Ti3W2Si3 (P63/mcm)

Ti3W2Si3 was derived from Zr3W2Si3 (P63/mcm; itself made from Zr3Ti2Si3 by substitution) by replacing Zr by Ti.

PBEsol: plane-wave DFT (GPAW), gave the structure
MACE-MPA-0: machine-learned potential, relaxed for itself

Computing times, on virtual CPUs of a shared server
Method | k-points | One run
PBEsol (GPAW) | 5×5×6 | 3.1 min on 4 CPUs
MACE-MPA-0 | n/a | under 1 s on 1 CPU
One run is the wall time to compute the 16-atom cell from scratch, at fixed geometry with those k-points, plus any analysis of its bands, orbitals and charges, which differs between methods.

The density of states is a broadened average over interpolated bands, and can be 20% or more from the value at the Fermi level itself.

The crystal is hexagonal (P63/mcm). Its primitive cell in POSCAR format:
Ti3W2Si3
1.0
7.3574 0 0
-3.6787 6.3717 0
0 0 5.0963
Si Ti W
6 6 4
Direct
0.3923 0.3923 0.75
0 0.6077 0.75
0.6077 0 0.75
0.6077 0.6077 0.25
0 0.3923 0.25
0.3923 0 0.25
0.7517 0.7517 0.75
0 0.2483 0.75
0.2483 0 0.75
0.2483 0.2483 0.25
0 0.7517 0.25
0.7517 0 0.25
0.3333 0.6667 0.5
0.6667 0.3333 0.5
0.6667 0.3333 0
0.3333 0.6667 0

At 0 K, MACE-MPA-0 finds no imaginary vibration in a supercell of 32 atoms.

Method | Formation energy (eV/atom) | Volume per atom (Å³) | Bulk modulus (GPa) | Density of states within 0.4 eV of E_F (states/eV per atom)
PBEsol | −0.630 | 14.93 | n/a | 0.68
MACE-MPA-0 | −0.589 | 15.28 | 200 | n/a

It has no band gap in PBEsol, and the states at the Fermi level are mainly Ti d and W d.